Relaxed structures: ZrPdSi

The amount of Zn in ZrPdSi was varied, by putting it in place of one Si atom in cells of 24 and 12 atoms. In each cell the atoms and the lattice relaxed.

Zn substituting for Si in ZrPdSi (Pnma), 12.5% Zn, relaxed in r2SCAN (our DFT code):
24
Lattice="-6.6404 3.8965 -0.0144 6.6404 3.8965 0.0144 -0.0168 -3.8965 -7.6495" pbc="T T T"
Pd -2.42 0.974 -7.22
Pd 4.261 0.974 -7.172
Si -4.902 0.974 -6.722
Si 1.708 0.974 -6.706
Zr -0.181 -0.996 -6.268
Zr -0.181 2.944 -6.268
Zr 3.122 2.889 -5.222
Zr -3.518 2.956 -5.237
Zn -1.581 0.974 -4.779
Si 5.058 0.974 -4.736
Pd 0.982 0.974 -4.291
Pd 0.977 4.871 -4.299
Pd -0.954 -1.005 -3.33
Pd -0.954 2.953 -3.33
Si -5.072 2.92 -2.903
Si 1.568 2.925 -2.889
Zr -3.152 0.974 -2.424
Zr 3.489 0.974 -2.431
Zr 0.165 0.974 -1.38
Zr 0.164 4.871 -1.363
Si -1.742 2.927 -0.93
Si 4.898 2.918 -0.916
Pd -4.288 2.916 -0.495
Pd 2.352 2.929 -0.481

Zn substituting for Si in ZrPdSi (Pnma), 12.5% Zn, relaxed in PBEsol (our DFT code):
24
Lattice="-6.5883 3.865 -0.0156 6.5883 3.865 0.0156 -0.0181 -3.865 -7.6072" pbc="T T T"
Pd -2.4 0.966 -7.19
Pd 4.228 0.966 -7.137
Si -4.863 0.966 -6.681
Si 1.701 0.966 -6.664
Zr -0.187 -0.982 -6.238
Zr -0.187 2.914 -6.238
Zr -3.492 2.931 -5.198
Zr 3.096 2.866 -5.182
Zn -1.577 0.966 -4.761
Si 5.021 0.966 -4.714
Pd 0.969 0.966 -4.265
Pd 0.968 4.831 -4.275
Pd -0.945 -0.996 -3.312
Pd -0.945 2.928 -3.312
Si -5.033 2.896 -2.882
Si 1.555 2.901 -2.867
Zr -3.123 0.966 -2.425
Zr 3.461 0.966 -2.426
Zr 0.171 0.966 -1.366
Zr 0.168 4.831 -1.352
Si -1.733 2.902 -0.93
Si 4.855 2.895 -0.914
Pd -4.256 2.892 -0.486
Pd 2.332 2.906 -0.471

Zn substituting for Si in ZrPdSi (Pnma), 12.5% Zn, relaxed in BEEF-vdW (VASP):
24
Lattice="-6.6755 3.908 -0.0128 6.6755 3.908 0.0128 -0.0148 -3.908 -7.7397" pbc="T T T"
Pd -2.421 0.977 -7.312
Pd 4.292 0.977 -7.262
Si -4.935 0.977 -6.792
Si 1.702 0.977 -6.775
Zr -0.19 -1.008 -6.352
Zr -0.19 2.962 -6.352
Zr 3.119 2.893 -5.277
Zr -3.556 2.969 -5.29
Zn -1.611 0.977 -4.844
Si 5.064 0.977 -4.809
Pd 0.988 4.885 -4.351
Pd 0.989 0.977 -4.339
Pd -0.958 -1.015 -3.367
Pd -0.958 2.969 -3.367
Si -5.08 2.927 -2.923
Si 1.596 2.934 -2.91
Zr -3.158 0.977 -2.451
Zr 3.518 0.977 -2.468
Zr 0.182 0.977 -1.393
Zr 0.181 4.885 -1.375
Si -1.735 2.935 -0.951
Si 4.941 2.927 -0.938
Pd -4.316 2.924 -0.497
Pd 2.359 2.938 -0.484

Zn substituting for Si in ZrPdSi (Pnma), 12.5% Zn, relaxed in HSE06 (our DFT code):
24
Lattice="-6.6293 3.8964 -0.0194 6.6293 3.8964 0.0194 -0.0225 -3.8964 -7.6238" pbc="T T T"
Pd -2.433 0.974 -7.195
Pd 4.243 0.974 -7.15
Si -4.904 0.974 -6.701
Si 1.676 0.974 -6.686
Zr -0.182 -1.011 -6.242
Zr -0.182 2.959 -6.242
Zr 3.108 2.871 -5.219
Zr -3.521 2.974 -5.238
Zn -1.567 0.974 -4.769
Si 5.038 0.974 -4.712
Pd 0.979 0.974 -4.271
Pd 0.982 4.87 -4.277
Pd -0.955 -1.007 -3.323
Pd -0.955 2.955 -3.323
Si -5.054 2.918 -2.9
Si 1.575 2.926 -2.881
Zr -3.149 0.974 -2.395
Zr 3.481 0.974 -2.411
Zr 0.161 0.974 -1.378
Zr 0.158 4.87 -1.362
Si -1.73 2.93 -0.926
Si 4.899 2.914 -0.907
Pd -4.283 2.915 -0.497
Pd 2.346 2.93 -0.478

Zn substituting for Si in ZrPdSi (Pnma), 25% Zn, relaxed in r2SCAN (our DFT code):
12
Lattice="0 -3.8737 0 -6.6607 0 -0.0394 -0.0458 0 -7.7062" pbc="T T T"
Pd -2.457 -2.905 -7.285
Si -4.957 -2.905 -6.798
Zr -0.208 -0.968 -6.317
Zr -3.562 -0.968 -5.31
Zn -1.6 -2.905 -4.81
Pd -5.67 -2.905 -4.378
Pd -0.955 -0.968 -3.309
Si -5.093 -0.968 -2.947
Zr -3.164 -2.905 -2.463
Zr -6.494 -2.905 -1.415
Si -1.762 -0.968 -0.921
Pd -4.317 -0.968 -0.522

Zn substituting for Si in ZrPdSi (Pnma), 25% Zn, relaxed in PBEsol (our DFT code):
12
Lattice="0 -3.8513 0 -6.6036 0 -0.0393 -0.0456 0 -7.6504" pbc="T T T"
Pd -2.433 -2.888 -7.238
Si -4.913 -2.888 -6.742
Zr -0.21 -0.963 -6.272
Zr -3.531 -0.963 -5.264
Zn -1.592 -2.888 -4.784
Pd -5.625 -2.888 -4.339
Pd -0.946 -0.963 -3.288
Si -5.05 -0.963 -2.921
Zr -3.134 -2.888 -2.455
Zr -6.435 -2.888 -1.401
Si -1.748 -0.963 -0.921
Pd -4.279 -0.963 -0.513

Zn substituting for Si in ZrPdSi (Pnma), 25% Zn, relaxed in BEEF-vdW (VASP):
12
Lattice="0 -3.8865 0 -6.7021 0 -0.0359 -0.0414 0 -7.805" pbc="T T T"
Pd -2.454 -2.915 -7.381
Si -4.994 -2.915 -6.873
Zr -0.211 -0.972 -6.423
Zr -3.609 -0.972 -5.365
Zn -1.634 -2.915 -4.881
Pd -5.7 -2.915 -4.43
Pd -0.953 -0.972 -3.346
Si -5.105 -0.972 -2.963
Zr -3.18 -2.915 -2.489
Zr -6.519 -2.915 -1.427
Si -1.757 -0.972 -0.948
Pd -4.346 -0.972 -0.52

Zn substituting for Si in ZrPdSi (Pnma), 25% Zn, relaxed in r2SCAN+SOC (our DFT code):
12
Lattice="0 -3.8744 0 -6.6597 0 -0.04 -0.0464 0 -7.705" pbc="T T T"
Pd -2.457 -2.906 -7.284
Si -4.957 -2.906 -6.798
Zr -0.209 -0.969 -6.315
Zr -3.561 -0.969 -5.31
Zn -1.601 -2.906 -4.809
Pd -5.669 -2.906 -4.378
Pd -0.955 -0.969 -3.309
Si -5.092 -0.969 -2.948
Zr -3.164 -2.906 -2.463
Zr -6.494 -2.906 -1.415
Si -1.762 -0.969 -0.92
Pd -4.317 -0.969 -0.522
